Crystal record: In3Ga3N4Sb2 (Cm)

In3Ga3N4Sb2 was built from In3Ga3As4Sb2 (Cm; itself made from GaAs by substitution) by replacing As by N.

VASP relaxed the cell in PBEsol, with PBE PAW potentials (N, Ga_d, In_d, Sb), a 520 eV cutoff, Gaussian smearing of 0.02 eV. A copy was also relaxed with the machine-learned potential PET-MAD-S 1.6+D3(BJ).

Computing times, on virtual CPUs of a shared server
Method | k-points | One run
PBEsol (VASP) | 7×7×3 | 3.4 min on 4 CPUs
PET-MAD-S 1.6+D3(BJ) | n/a | under 1 s on 1 CPU
One run is the wall time to compute the 12-atom cell from scratch, at fixed geometry with those k-points, plus any analysis of its bands, orbitals and charges, which differs between methods.

An atom moved by 0.9 Å as the cell relaxed, so its bonds may not be those that it was built with. The cell's proportions changed by 29% as it relaxed. A machine-learned potential finds that this structure, once disturbed, distorts and gains at least 17 meV per atom.

Property | PBEsol | PET-MAD-S 1.6+D3(BJ)
Formation energy (eV/atom) | 0.000 | −0.083
Volume per atom (Å³) | 17.72 | 17.63
Bulk modulus (GPa) | n/a | 90

It has no band gap in PBEsol. Local-orbital vdW-DF in the program SIESTA disagrees on the volume per atom, giving 20.21 Å³. Local-orbital revPBE+D3(BJ) in the program CP2K has no result, as it failed a test of convergence.

At 0 K, PET-MAD-S 1.6+D3(BJ) finds no imaginary vibration in a supercell of 24 atoms.

data_In3Ga3N4Sb2
_symmetry_space_group_name_H-M 'Cm'
_symmetry_Int_Tables_number 8
_cell_length_a 12.776
_cell_length_b 3.443
_cell_length_c 10.306
_cell_angle_alpha 90
_cell_angle_beta 110.24
_cell_angle_gamma 90
loop_
_atom_site_label
_atom_site_fract_x
_atom_site_fract_y
_atom_site_fract_z
Ga1 0.5744 0 0.0256
Ga2 0.9725 0 0.4872
Ga3 0.6169 0 0.7423
N1 0.6893 0 0.9446
N2 0.4199 0 0.9024
N3 0.0283 0 0.6897
N4 0.7199 0 0.6388
In1 0.8917 0 0.7704
In2 0.304 0 0.0189
In3 0.1891 0 0.5008
Sb1 0.3194 0 0.3258
Sb2 0.0225 0 0.2055